Relaxed structures: La2LuAlO6

Biaxial strain was applied to La2LuAlO6 in the (0001) plane. Positive strain is tensile. The atoms and the rest of the lattice relaxed, so that the only stress is the imposed one.

La2LuAlO6 (R-3), -0.75% biaxial strain in the (0001) plane, relaxed in PBE (VASP):
{"group": "R-3", "cell": {"a": 5.674, "c": 13.755}, "sites": [["Al", "3b", 0, 0, 0.5], ["La", "6c", 0, 0, 0.2539], ["Lu", "3a", 0, 0, 0], ["O", "18f", 0.0239, 0.4319, 0.2472]]}

La2LuAlO6 (R-3), -1.5% biaxial strain in the (0001) plane, relaxed in PBE (VASP):
{"group": "R-3", "cell": {"a": 5.631, "c": 13.845}, "sites": [["Al", "3b", 0, 0, 0.5], ["La", "6c", 0, 0, 0.2521], ["Lu", "3a", 0, 0, 0], ["O", "18f", 0.0225, 0.5899, 0.2465]]}

La2LuAlO6 (R-3), -2.25% biaxial strain in the (0001) plane, relaxed in PBE (VASP):
{"group": "R-3", "cell": {"a": 5.588, "c": 13.947}, "sites": [["Al", "3b", 0, 0, 0.5], ["La", "6c", 0, 0, 0.25], ["Lu", "3a", 0, 0, 0], ["O", "18f", 0.0211, 0.5874, 0.2457]]}

La2LuAlO6 (R-3), -2.25% biaxial strain in the (0001) plane, other dimensions held, relaxed in PBE (VASP):
{"group": "R-3", "cell": {"a": 5.588, "c": 13.676}, "sites": [["Al", "3b", 0, 0, 0.5], ["La", "6c", 0, 0, 0.252], ["Lu", "3a", 0, 0, 0], ["O", "18f", 0.0228, 0.4341, 0.2465]]}
